Relaxed structures: Mn3Si

In Mn3Si, one Si atom in 8 was replaced by Ge, As or Sn. All runs used one cell of 32 atoms, in which the atoms and the lattice relaxed.

Ge substituting for Si in Mn3Si (Fm-3m), 1 in 8, spin-polarized, relaxed in r2SCAN (doubtful):
{"group": "Fm-3m", "cell": {"a": 11.319}, "sites": [["Ge", "4b", 0, 0, 0.5], ["Mn", "8c", 0.25, 0.25, 0.25], ["Mn", "24e", 0, 0, 0.2497], ["Mn", "32f", 0.1247, 0.1247, 0.1247], ["Mn", "32f", 0.1265, 0.1265, 0.3735], ["Si", "4a", 0, 0, 0], ["Si", "24d", 0, 0.25, 0.25]]}

Ge substituting for Si in Mn3Si (Fm-3m), 1 in 8, spin-polarized, relaxed in PBEsol (doubtful):
{"group": "Fm-3m", "cell": {"a": 11.156}, "sites": [["Ge", "4b", 0, 0, 0.5], ["Mn", "8c", 0.25, 0.25, 0.25], ["Mn", "24e", 0, 0, 0.2494], ["Mn", "32f", 0.1247, 0.1247, 0.1247], ["Mn", "32f", 0.1264, 0.1264, 0.3736], ["Si", "4a", 0, 0, 0], ["Si", "24d", 0, 0.25, 0.25]]}

Ge substituting for Si in Mn3Si (Fm-3m), 1 in 8, spin-polarized, relaxed in r2SCAN+rVV10 (doubtful):
{"group": "Fm-3m", "cell": {"a": 11.58}, "sites": [["Ge", "4b", 0, 0, 0.5], ["Mn", "8c", 0.25, 0.25, 0.25], ["Mn", "24e", 0, 0, 0.2493], ["Mn", "32f", 0.125, 0.125, 0.125], ["Mn", "32f", 0.1262, 0.1262, 0.3738], ["Si", "4a", 0, 0, 0], ["Si", "24d", 0, 0.25, 0.25]]}

As substituting for Si in Mn3Si (Fm-3m), 1 in 8, spin-polarized, relaxed in r2SCAN (doubtful):
{"group": "Fm-3m", "cell": {"a": 11.299}, "sites": [["As", "4b", 0, 0, 0.5], ["Mn", "8c", 0.25, 0.25, 0.25], ["Mn", "24e", 0, 0, 0.2478], ["Mn", "32f", 0.1252, 0.1252, 0.1252], ["Mn", "32f", 0.1253, 0.1253, 0.3747], ["Si", "4a", 0, 0, 0], ["Si", "24d", 0, 0.25, 0.25]]}

As substituting for Si in Mn3Si (Fm-3m), 1 in 8, spin-polarized, relaxed in PBEsol (doubtful):
{"group": "Fm-3m", "cell": {"a": 11.15}, "sites": [["As", "4b", 0, 0, 0.5], ["Mn", "8c", 0.25, 0.25, 0.25], ["Mn", "24e", 0, 0, 0.247], ["Mn", "32f", 0.1252, 0.1252, 0.3748], ["Mn", "32f", 0.1253, 0.1253, 0.1253], ["Si", "4a", 0, 0, 0], ["Si", "24d", 0, 0.25, 0.25]]}

As substituting for Si in Mn3Si (Fm-3m), 1 in 8, spin-polarized, relaxed in r2SCAN+rVV10 (doubtful):
{"group": "Fm-3m", "cell": {"a": 11.583}, "sites": [["As", "4b", 0, 0, 0.5], ["Mn", "8c", 0.25, 0.25, 0.25], ["Mn", "24e", 0, 0, 0.2485], ["Mn", "32f", 0.1249, 0.1249, 0.1249], ["Mn", "32f", 0.1262, 0.1262, 0.3738], ["Si", "4a", 0, 0, 0], ["Si", "24d", 0, 0.25, 0.25]]}

Sn substituting for Si in Mn3Si (Fm-3m), 1 in 8, spin-polarized, relaxed in r2SCAN (doubtful):
{"group": "Fm-3m", "cell": {"a": 11.403}, "sites": [["Mn", "8c", 0.25, 0.25, 0.25], ["Mn", "24e", 0, 0, 0.2499], ["Mn", "32f", 0.124, 0.124, 0.124], ["Mn", "32f", 0.1303, 0.1303, 0.3697], ["Si", "4a", 0, 0, 0], ["Si", "24d", 0, 0.25, 0.25], ["Sn", "4b", 0, 0, 0.5]]}

Sn substituting for Si in Mn3Si (Fm-3m), 1 in 8, spin-polarized, relaxed in PBEsol (doubtful):
{"group": "Fm-3m", "cell": {"a": 11.231}, "sites": [["Mn", "8c", 0.25, 0.25, 0.25], ["Mn", "24e", 0, 0, 0.2483], ["Mn", "32f", 0.1238, 0.1238, 0.1238], ["Mn", "32f", 0.1302, 0.1302, 0.3698], ["Si", "4a", 0, 0, 0], ["Si", "24d", 0, 0.25, 0.25], ["Sn", "4b", 0, 0, 0.5]]}

Sn substituting for Si in Mn3Si (Fm-3m), 1 in 8, spin-polarized, relaxed in r2SCAN+rVV10 (doubtful):
{"group": "Fm-3m", "cell": {"a": 11.65}, "sites": [["Mn", "8c", 0.25, 0.25, 0.25], ["Mn", "24e", 0, 0, 0.2497], ["Mn", "32f", 0.1246, 0.1246, 0.1246], ["Mn", "32f", 0.1298, 0.1298, 0.3702], ["Si", "4a", 0, 0, 0], ["Si", "24d", 0, 0.25, 0.25], ["Sn", "4b", 0, 0, 0.5]]}
